Computed properties of Nb2SiC (P63/mmc)

This crystal was derived from Nb2AlC (P63/mmc) by replacing Al by Si.

We optimised the atoms and lattice with plane-wave r2SCAN in VASP, keeping the symmetry. We then ran RPA@r2SCAN (VASP) on the result. For comparison we relaxed it with PBEsol (Quantum ESPRESSO) and the machine-learned potential SevenNet-l3i5.

Computing times, on virtual CPUs of a shared Intel Xeon server
Method | k-points | One run
r2SCAN (VASP) | 13×13×3 | not given
r2SCAN (GPAW) | 13×13×3 | 4.3 min on 2 CPUs
PBEsol (Quantum ESPRESSO) | 13×13×3 | not given
r2SCAN+SOC (VASP) | 13×13×3 | not given
rSCAN (GPAW) | 13×13×3 | 5.4 min on 2 CPUs
r2SCAN-L (VASP) | 13×13×3 | not given
RPA@r2SCAN (VASP) | n/a | not given
SevenNet-l3i5 | n/a | under 1 s on 1 CPU
PBEsol+DMFT (w2dynamics) | 16×16×4 | not given
One run is the wall time to compute the 8-atom cell from scratch, at fixed geometry with those k-points, plus any analysis of its bands, orbitals and charges, which differs between methods. The RPA's time for a cell covers about twenty starts of its program, on the primitive cell and several k-meshes, which count as one run. DMFT's k-points and times are for primitive cells, which can have fewer atoms, and one run covers its bands and all the iterations of its loop.

The formation energy's elemental references include diamond-cubic C. The RPA's numerical error is about 5 meV per atom in a crystal with a clear gap and 15 in one without, or at times three times that, so it doesn't resolve smaller differences. The density of states is a broadened average over interpolated bands, and can be 20% or more from the value at the Fermi level itself.

Formation energy (eV/atom): r2SCAN gives −0.644, PBEsol gives −0.654, RPA@r2SCAN gives −0.613, SevenNet-l3i5 gives −0.595
Volume per atom (Å³): r2SCAN gives 13.90, PBEsol gives 13.62, SevenNet-l3i5 gives 14.18
Bulk modulus (GPa): SevenNet-l3i5 gives 176
Density of states at E_F (states/eV per atom): r2SCAN gives 0.32, PBEsol gives 0.36

It has no band gap in r2SCAN, and the states at the Fermi level are mainly Nb d. Dynamical mean-field theory (PBEsol+DMFT in w2dynamics; U = 3 eV and J = 0.48 eV on Nb d) describes the paramagnet at 600 K. Such results depend on U and J. The paramagnet is a Fermi liquid. It has a mass enhancement of 1.1 and no large unscreened d moment.

At 0 K, SevenNet-l3i5 finds no imaginary vibration in a supercell of 32 atoms.

The crystal is hexagonal (P63/mmc). Its primitive cell in extended XYZ format, in Å:
8
Lattice="3.2273 0 0 -1.6136 2.7949 0 0 0 12.3308" pbc="T T T"
C 0 0 0
C 0 0 6.165
Si 0 1.863 3.083
Si 1.614 0.932 9.248
Nb 0 1.863 7.363
Nb 1.614 0.932 4.968
Nb 1.614 0.932 1.197
Nb 0 1.863 11.133